Relaxed structures: BaTiO3

Biaxial strain was applied to BaTiO3 in the (10-10) plane. Positive strain is tensile. The atoms and the rest of the lattice relaxed, so that the only stress is the imposed one.

BaTiO3 (R3m), relaxed in mBEEF (VASP):
{"group": "R3m", "cell": {"a": 5.696, "c": 7.025}, "sites": [["Ba", "3a", 0, 0, 0.0026], ["O", "9b", 0.1708, 0.3416, 0.3165], ["Ti", "3a", 0, 0, 0.5162]]}

BaTiO3 (R3m), +1% biaxial strain in the (10-10) plane, relaxed in r2SCAN (VASP):
{"group": "Cm", "cell": {"a": 5.772, "b": 5.734, "c": 3.979, "beta": 90.72}, "sites": [["Ba", "2a", 0.0027, 0, 0.0032], ["O", "2a", 0.4848, 0, 0.0125], ["O", "4b", 0.2317, 0.2566, 0.5094], ["Ti", "2a", 0.0174, 0.5, 0.4972]]}

BaTiO3 (R3m), +1% biaxial strain in the (10-10) plane, relaxed in PBEsol (VASP):
{"group": "Cm", "cell": {"a": 5.715, "b": 5.692, "c": 3.956, "beta": 90.74}, "sites": [["Ba", "2a", 0.0023, 0, 0.0029], ["O", "2a", 0.4847, 0, 0.0124], ["O", "4b", 0.2328, 0.2551, 0.5099], ["Ti", "2a", 0.0155, 0.5, 0.4966]]}

BaTiO3 (R3m), +2% biaxial strain in the (10-10) plane, relaxed in r2SCAN (VASP):
{"group": "Cm", "cell": {"a": 5.836, "b": 5.791, "c": 3.958, "beta": 91.24}, "sites": [["Ba", "2a", 0.005, 0, 0.0034], ["O", "2a", 0.4822, 0, 0.0109], ["O", "4b", 0.23, 0.2588, 0.5095], ["Ti", "2a", 0.021, 0.5, 0.4984]]}

BaTiO3 (R3m), +2% biaxial strain in the (10-10) plane, relaxed in PBEsol (VASP):
{"group": "Cm", "cell": {"a": 5.778, "b": 5.748, "c": 3.935, "beta": 91.27}, "sites": [["Ba", "2a", 0.0048, 0, 0.0036], ["O", "2a", 0.4819, 0, 0.0099], ["O", "4b", 0.2311, 0.2573, 0.5094], ["Ti", "2a", 0.0194, 0.5, 0.4995]]}

BaTiO3 (R3m), +2% biaxial strain in the (10-10) plane, relaxed in mBEEF (VASP):
{"group": "Cm", "cell": {"a": 5.852, "b": 5.81, "c": 3.988, "beta": 91.46}, "sites": [["Ba", "2a", 0.0077, 0, 0.9986], ["O", "2a", 0.482, 0, 0.0208], ["O", "4b", 0.2275, 0.2607, 0.5133], ["Ti", "2a", 0.0234, 0.5, 0.4857]]}

BaTiO3 (R3m), +2% biaxial strain in the (10-10) plane, relaxed in vdW-DF-C09 (SIESTA):
{"group": "Cm", "cell": {"a": 5.765, "b": 5.754, "c": 3.953, "beta": 91.3}, "sites": [["Ba", "2a", 0.0021, 0, 0.0042], ["O", "2a", 0.4836, 0, 0.0103], ["O", "4b", 0.2324, 0.2565, 0.5093], ["Ti", "2a", 0.0177, 0.5, 0.4986]]}

BaTiO3 (R3m), +3% biaxial strain in the (10-10) plane, relaxed in r2SCAN (VASP) (doubtful: two programs disagree under PBEsol):
{"group": "Cm", "cell": {"a": 5.902, "b": 5.847, "c": 3.939, "beta": 91.72}, "sites": [["Ba", "2a", 0.0075, 0, 0.0034], ["O", "2a", 0.4795, 0, 0.0093], ["O", "4b", 0.2284, 0.261, 0.5097], ["Ti", "2a", 0.0243, 0.5, 0.4998]]}

BaTiO3 (R3m), +3% biaxial strain in the (10-10) plane, relaxed in PBEsol (VASP) (doubtful: two programs disagree under PBEsol):
{"group": "Cm", "cell": {"a": 5.842, "b": 5.804, "c": 3.915, "beta": 91.78}, "sites": [["Ba", "2a", 0.0075, 0, 0.0032], ["O", "2a", 0.479, 0, 0.0089], ["O", "4b", 0.2295, 0.2595, 0.5099], ["Ti", "2a", 0.0229, 0.5, 0.5]]}

BaTiO3 (R3m), +3% biaxial strain in the (10-10) plane, relaxed in mBEEF (VASP):
{"group": "Cm", "cell": {"a": 5.965, "b": 5.867, "c": 3.931, "beta": 91.69}, "sites": [["Ba", "2a", 0.0115, 0, 0.0009], ["O", "2a", 0.4773, 0, 0.0143], ["O", "4b", 0.2252, 0.2633, 0.5115], ["Ti", "2a", 0.029, 0.5, 0.4936]]}

BaTiO3 (R3m), +3% biaxial strain in the (10-10) plane, relaxed in vdW-DF-C09 (SIESTA):
{"group": "Cm", "cell": {"a": 5.823, "b": 5.81, "c": 3.938, "beta": 91.84}, "sites": [["Ba", "2a", 0.0042, 0, 0.0041], ["O", "2a", 0.481, 0, 0.0097], ["O", "4b", 0.231, 0.2585, 0.5099], ["Ti", "2a", 0.021, 0.5, 0.4983]]}

BaTiO3 (R3m), +3% biaxial strain in the (10-10) plane, other dimensions held, relaxed in r2SCAN (VASP):
{"group": "Cm", "cell": {"a": 5.807, "b": 5.847, "c": 4.061, "beta": 91.82}, "sites": [["Ba", "2a", 0.0051, 0, 0.997], ["O", "2a", 0.4839, 0, 0.0235], ["O", "4b", 0.2291, 0.2588, 0.5139], ["Ti", "2a", 0.021, 0.5, 0.4835]]}

BaTiO3 (R3m), +3% biaxial strain in the (10-10) plane, other dimensions held, relaxed in PBEsol (VASP):
{"group": "Cm", "cell": {"a": 5.761, "b": 5.804, "c": 4.029, "beta": 91.76}, "sites": [["Ba", "2a", 0.0051, 0, 0.997], ["O", "2a", 0.4835, 0, 0.0213], ["O", "4b", 0.2299, 0.2574, 0.5141], ["Ti", "2a", 0.0196, 0.5, 0.4852]]}

BaTiO3 (R3m), +3% biaxial strain in the (10-10) plane, other dimensions held, relaxed in mBEEF (VASP):
{"group": "Cm", "cell": {"a": 5.838, "b": 5.867, "c": 4.078, "beta": 91.96}, "sites": [["Ba", "2a", 0.0086, 0, 0.993], ["O", "2a", 0.4831, 0, 0.0291], ["O", "4b", 0.2264, 0.2612, 0.5152], ["Ti", "2a", 0.0237, 0.5, 0.4793]]}

BaTiO3 (R3m), +3% biaxial strain in the (10-10) plane, other dimensions held, relaxed in vdW-DF-C09 (SIESTA):
{"group": "Cm", "cell": {"a": 5.763, "b": 5.81, "c": 4.032, "beta": 91.72}, "sites": [["Ba", "2a", 0.0026, 0, 0.9993], ["O", "2a", 0.4845, 0, 0.0197], ["O", "4b", 0.2312, 0.2569, 0.5131], ["Ti", "2a", 0.0187, 0.5, 0.4865]]}
